Relaxed structures from a DFT study of a vacancy on Al's site in AlSb (F-43m)

They can include metastable forms, forms that only their symmetry keeps from distorting, and reference structures, such as a clean host or a free molecule. Many lattices were held, and may come from another functional.

A supercell with the defect (31 Al and 32 Sb atoms, charge -3), relaxed in r2SCAN:
63
Lattice="0 12.3673 0 -12.3673 0 0 0 0 12.3673" pbc="T T T"
Al -6.186 0 0
Al -12.366 6.185 0
Al -9.349 3.024 0.087
Al -3.022 9.345 0.089
Sb -10.983 1.39 1.385
Sb -1.387 10.978 1.387
Sb -4.606 1.539 1.534
Sb -7.738 4.63 1.533
Sb -1.54 4.608 1.538
Sb -4.632 7.732 1.531
Sb -10.827 7.762 1.541
Sb -7.764 10.827 1.537
Al -9.351 0.085 3.017
Al -12.283 3.022 3.02
Al -0.089 9.345 3.021
Al -3.021 12.282 3.019
Al -6.18 3.074 3.072
Al -9.288 6.19 3.078
Al -3.078 6.177 3.076
Al -6.189 9.289 3.073
Sb -7.739 1.531 4.625
Sb -1.538 1.538 4.606
Sb -10.833 4.629 4.627
Sb -4.632 4.626 4.63
Sb -7.732 7.736 4.636
Sb -1.535 7.734 4.63
Sb -10.831 10.826 4.605
Sb -4.629 10.832 4.626
Al -9.294 3.072 6.185
Al -3.076 3.073 6.179
Al -6.18 6.182 6.185
Al 0.001 6.182 6.184
Al -9.292 9.293 6.181
Al -3.076 9.291 6.187
Al -6.186 12.364 6.179
Al -0.001 12.366 6.184
Sb -4.632 1.528 7.734
Sb -7.735 4.626 7.73
Sb -1.536 4.629 7.738
Sb -10.833 7.738 7.74
Sb -4.634 7.74 7.738
Sb -7.739 10.836 7.74
Sb -10.832 1.539 7.763
Sb -1.54 10.827 7.762
Al -3.022 0.086 9.347
Al -0.089 3.022 9.348
Al -6.191 3.07 9.288
Al -9.288 6.177 9.288
Al -3.078 6.189 9.291
Al -12.282 9.346 9.347
Al -6.18 9.295 9.295
Al -9.349 12.283 9.349
Sb -7.764 1.541 10.832
Sb -10.827 4.607 10.827
Sb -4.633 4.626 10.828
Sb -7.739 7.738 10.833
Sb -1.54 7.761 10.829
Sb -4.606 10.83 10.833
Sb -1.389 1.389 10.981
Sb -10.982 10.979 10.981
Al -3.022 3.023 12.279
Al -9.348 9.346 12.28
Al -6.185 6.18 12.363

A supercell with the defect (107 Al and 108 Sb atoms, charge -3), relaxed in r2SCAN:
215
Lattice="0 18.5509 0 -18.5509 0 0 0 0 18.5509" pbc="T T T"
Al -12.41 0 0
Al -6.141 0 0
Al -9.275 3.08 0
Al 0 6.141 0
Al -12.378 6.173 0.009
Al -15.471 9.276 0
Al -9.275 9.276 0
Al -3.08 9.276 0
Al -6.173 12.378 0.009
Al 0 12.41 0
Al -9.275 15.471 0
Al -15.541 3.01 0.094
Al -3.01 15.541 0.094
Sb -17.177 1.374 1.375
Sb -1.375 17.176 1.375
Sb -10.836 1.54 1.541
Sb -4.589 1.537 1.538
Sb -13.928 4.623 1.533
Sb -7.72 4.626 1.544
Sb -1.538 4.588 1.538
Sb -17.011 7.715 1.541
Sb -10.823 7.728 1.545
Sb -4.627 7.719 1.544
Sb -13.925 10.831 1.544
Sb -7.729 10.822 1.545
Sb -1.541 10.836 1.541
Sb -10.832 13.924 1.544
Sb -4.624 13.927 1.533
Sb -17.014 13.962 1.538
Sb -13.963 17.013 1.538
Sb -7.715 17.01 1.541
Al -15.541 0.094 3.01
Al -18.457 3.01 3.01
Al -0.094 15.541 3.01
Al -3.01 18.457 3.01
Al -9.275 0 3.08
Al -12.383 3.091 3.091
Al -6.151 3.065 3.065
Al -15.46 6.168 3.091
Al -9.271 6.176 3.085
Al -3.065 6.151 3.065
Al -12.375 9.28 3.085
Al -6.175 9.271 3.085
Al 0 9.276 3.08
Al -15.486 12.4 3.065
Al -9.28 12.376 3.085
Al -3.091 12.383 3.091
Al -12.4 15.486 3.065
Al -6.167 15.46 3.091
Sb -13.928 1.533 4.624
Sb -7.72 1.544 4.627
Sb -1.538 1.537 4.589
Sb -17.018 4.623 4.624
Sb -10.821 4.635 4.635
Sb -4.627 4.627 4.627
Sb -13.916 7.73 4.635
Sb -7.727 7.727 4.635
Sb -1.544 7.719 4.627
Sb -17.007 10.831 4.627
Sb -10.824 10.824 4.635
Sb -4.635 10.821 4.635
Sb -13.924 13.924 4.627
Sb -7.73 13.916 4.635
Sb -1.533 13.927 4.624
Sb -17.014 17.013 4.589
Sb -10.832 17.007 4.627
Sb -4.624 17.018 4.624
Al 0 0 6.141
Al -12.378 0.009 6.173
Al -15.46 3.091 6.167
Al -9.271 3.085 6.175
Al -3.065 3.065 6.151
Al -18.542 6.173 6.173
Al -12.37 6.181 6.181
Al -6.172 6.173 6.172
Al -15.466 9.28 6.175
Al -9.275 9.276 6.179
Al -3.085 9.271 6.175
Al -12.378 12.378 6.172
Al -6.181 12.37 6.181
Al -0.009 12.378 6.173
Al -15.486 15.486 6.151
Al -9.28 15.466 6.175
Al -3.091 15.46 6.167
Al -6.173 18.542 6.173
Sb -17.011 1.54 7.715
Sb -10.823 1.545 7.729
Sb -4.627 1.544 7.72
Sb -13.916 4.635 7.73
Sb -7.727 4.635 7.727
Sb -1.544 4.626 7.72
Sb -17.006 7.728 7.729
Sb -10.822 7.729 7.729
Sb -4.635 7.727 7.727
Sb -13.916 10.824 7.727
Sb -7.729 10.822 7.729
Sb -1.545 10.822 7.729
Sb -17.007 13.924 7.72
Sb -10.824 13.916 7.727
Sb -4.635 13.916 7.73
Sb -13.925 17.007 7.72
Sb -7.729 17.006 7.729
Sb -1.541 17.01 7.715
Al -15.471 0 9.275
Al -9.275 0 9.275
Al -3.08 0 9.275
Al -12.375 3.085 9.28
Al -6.175 3.085 9.27
Al 0 3.08 9.275
Al -15.466 6.176 9.28
Al -9.275 6.179 9.275
Al -3.085 6.176 9.27
Al -12.372 9.276 9.275
Al -6.179 9.276 9.275
Al 0 9.276 9.275
Al -15.466 12.376 9.27
Al -9.275 12.372 9.275
Al -3.085 12.376 9.28
Al -12.375 15.466 9.27
Al -6.175 15.466 9.28
Al 0 15.471 9.275
Sb -13.925 1.544 10.832
Sb -7.729 1.545 10.823
Sb -1.541 1.54 10.836
Sb -17.007 4.626 10.832
Sb -10.824 4.635 10.824
Sb -4.635 4.635 10.821
Sb -13.916 7.727 10.824
Sb -7.729 7.729 10.822
Sb -1.545 7.728 10.823
Sb -17.006 10.822 10.823
Sb -10.822 10.822 10.822
Sb -4.635 10.824 10.824
Sb -13.916 13.916 10.821
Sb -7.727 13.916 10.824
Sb -1.544 13.924 10.832
Sb -17.011 17.01 10.836
Sb -10.823 17.006 10.823
Sb -4.627 17.007 10.832
Al -6.173 0.009 12.378
Al 0 0 12.41
Al -15.486 3.065 12.4
Al -9.28 3.085 12.375
Al -3.091 3.091 12.383
Al -12.378 6.173 12.378
Al -6.181 6.181 12.37
Al -0.009 6.173 12.378
Al -15.466 9.271 12.375
Al -9.275 9.276 12.372
Al -3.085 9.28 12.375
Al -18.542 12.378 12.378
Al -12.37 12.37 12.37
Al -6.172 12.378 12.378
Al -15.46 15.46 12.383
Al -9.271 15.466 12.375
Al -3.065 15.486 12.4
Al -12.378 18.542 12.378
Sb -10.832 1.544 13.925
Sb -4.624 1.533 13.928
Sb -13.924 4.627 13.924
Sb -7.73 4.635 13.916
Sb -1.533 4.623 13.928
Sb -17.007 7.719 13.925
Sb -10.824 7.727 13.916
Sb -4.635 7.73 13.916
Sb -13.916 10.821 13.916
Sb -7.727 10.824 13.916
Sb -1.544 10.831 13.925
Sb -17.018 13.927 13.928
Sb -10.821 13.916 13.916
Sb -4.627 13.924 13.924
Sb -13.928 17.018 13.928
Sb -7.72 17.007 13.925
Sb -17.014 1.537 13.963
Sb -1.538 17.013 13.963
Al -9.275 0 15.471
Al -3.01 0.094 15.541
Al -0.094 3.01 15.541
Al -12.4 3.065 15.486
Al -6.167 3.091 15.46
Al -15.486 6.151 15.486
Al -9.28 6.176 15.466
Al -3.091 6.168 15.46
Al -12.375 9.271 15.466
Al -6.175 9.28 15.466
Al 0 9.276 15.471
Al -15.46 12.383 15.46
Al -9.271 12.376 15.466
Al -3.065 12.4 15.486
Al -18.457 15.541 15.541
Al -12.383 15.46 15.46
Al -6.151 15.486 15.486
Al -15.541 18.457 15.541
Sb -13.963 1.537 17.014
Sb -7.715 1.54 17.011
Sb -17.014 4.588 17.014
Sb -10.832 4.626 17.007
Sb -4.624 4.623 17.018
Sb -13.925 7.719 17.007
Sb -7.729 7.728 17.006
Sb -1.541 7.715 17.011
Sb -17.011 10.836 17.011
Sb -10.823 10.822 17.006
Sb -4.627 10.831 17.007
Sb -13.928 13.927 17.018
Sb -7.72 13.924 17.007
Sb -1.538 13.962 17.014
Sb -10.836 17.01 17.011
Sb -4.589 17.013 17.014
Sb -1.375 1.374 17.177
Sb -17.177 17.176 17.177
Al -3.01 3.01 18.457
Al -6.173 6.173 18.542
Al -12.378 12.378 18.542
Al -15.541 15.541 18.457

A supercell with the defect (31 Al and 32 Sb atoms, charge -3), relaxed in HSE06 with r2SCAN's correction to the forces for the k-mesh:
63
Lattice="0 12.3073 0 -12.3073 0 0 0 0 12.3073" pbc="T T T"
Al -6.155 0 0
Al -0.001 6.154 0
Al -9.302 3.006 0.088
Al -3.006 9.302 0.088
Sb -10.932 1.379 1.379
Sb -1.377 10.93 1.377
Sb -4.584 1.53 1.531
Sb -7.699 4.608 1.529
Sb -1.533 4.582 1.532
Sb -10.778 7.725 1.531
Sb -4.61 7.698 1.529
Sb -7.726 10.776 1.532
Al -9.303 0.089 3.005
Al -12.22 3.007 3.006
Al -0.089 9.302 3.006
Al -3.005 12.219 3.005
Al -6.148 3.06 3.06
Al -3.061 6.148 3.06
Al -9.247 6.16 3.059
Al -6.16 9.246 3.06
Sb -7.7 1.528 4.608
Sb -1.532 1.531 4.583
Sb -10.778 4.608 4.608
Sb -4.611 4.609 4.609
Sb -7.699 7.697 4.61
Sb -1.53 7.698 4.609
Sb -10.777 10.777 4.583
Sb -4.608 10.777 4.608
Al -3.061 3.061 6.147
Al -9.247 9.247 6.147
Al -6.153 0 6.152
Al -0.001 0 6.154
Al -9.246 3.061 6.159
Al -6.154 6.154 6.153
Al 0.001 6.154 6.153
Al -3.061 9.246 6.16
Sb -10.776 1.532 7.724
Sb -4.609 1.528 7.699
Sb -7.698 4.609 7.698
Sb -1.529 4.608 7.699
Sb -10.779 7.7 7.699
Sb -4.611 7.698 7.699
Sb -7.699 10.778 7.699
Sb -1.532 10.776 7.725
Al -6.16 3.061 9.246
Al -9.247 6.148 9.246
Al -3.061 6.16 9.246
Al -6.148 9.248 9.247
Al -3.005 0.089 9.302
Al -0.087 3.007 9.301
Al -12.22 9.302 9.302
Al -9.301 12.22 9.301
Sb -7.726 1.532 10.776
Sb -10.777 4.584 10.777
Sb -4.608 4.608 10.778
Sb -7.7 7.7 10.779
Sb -1.532 7.725 10.777
Sb -4.583 10.777 10.777
Sb -1.377 1.378 10.93
Sb -10.93 10.93 10.93
Al -3.006 3.005 12.219
Al -9.303 9.302 12.219
Al -6.154 6.154 12.305

A supercell with the defect (31 Al and 32 Sb atoms, charge -3), relaxed in PBEsol with r2SCAN's correction to the forces for the k-mesh:
63
Lattice="0 12.3379 0 -12.3379 0 0 0 0 12.3379" pbc="T T T"
Al -6.169 0 0
Al -6.169 6.169 0
Al 0 6.169 0
Al -9.338 3 0.093
Al -2.999 9.338 0.093
Sb -11.003 1.335 1.335
Sb -1.335 11.003 1.335
Sb -4.589 1.534 1.534
Sb -7.725 4.613 1.528
Sb -1.534 4.589 1.534
Sb -10.804 7.749 1.534
Sb -4.613 7.725 1.528
Sb -7.749 10.804 1.534
Al -9.338 0.093 2.999
Al -12.245 3 2.999
Al -0.093 9.338 2.999
Al -2.999 12.245 2.999
Al -6.163 3.067 3.067
Al -9.271 6.175 3.067
Al -3.067 6.163 3.067
Al -6.175 9.271 3.067
Sb -7.725 1.528 4.613
Sb -1.534 1.534 4.589
Sb -10.81 4.613 4.613
Sb -4.62 4.62 4.62
Sb -7.718 7.718 4.62
Sb -1.528 7.725 4.613
Sb -10.804 10.804 4.589
Sb -4.613 10.81 4.613
Al -6.169 0 6.169
Al 0 0 6.169
Al -9.271 3.067 6.174
Al -3.067 3.067 6.163
Al -6.169 6.169 6.169
Al 0 6.169 6.169
Al -9.271 9.271 6.163
Al -3.067 9.271 6.174
Sb -10.804 1.534 7.749
Sb -4.613 1.528 7.725
Sb -7.718 4.62 7.718
Sb -1.528 4.613 7.725
Sb -10.81 7.725 7.725
Sb -4.62 7.718 7.718
Sb -7.725 10.81 7.725
Sb -1.534 10.804 7.749
Al -2.999 0.093 9.338
Al -0.093 3 9.338
Al -6.175 3.067 9.271
Al -9.271 6.163 9.271
Al -3.067 6.175 9.271
Al -12.245 9.338 9.338
Al -6.163 9.271 9.271
Al -9.338 12.245 9.338
Sb -7.749 1.534 10.804
Sb -10.804 4.589 10.804
Sb -4.613 4.613 10.81
Sb -7.725 7.725 10.81
Sb -1.534 7.749 10.804
Sb -4.589 10.804 10.804
Sb -1.335 1.335 11.003
Sb -11.003 11.003 11.003
Al -2.999 3 12.245
Al -9.338 9.338 12.245
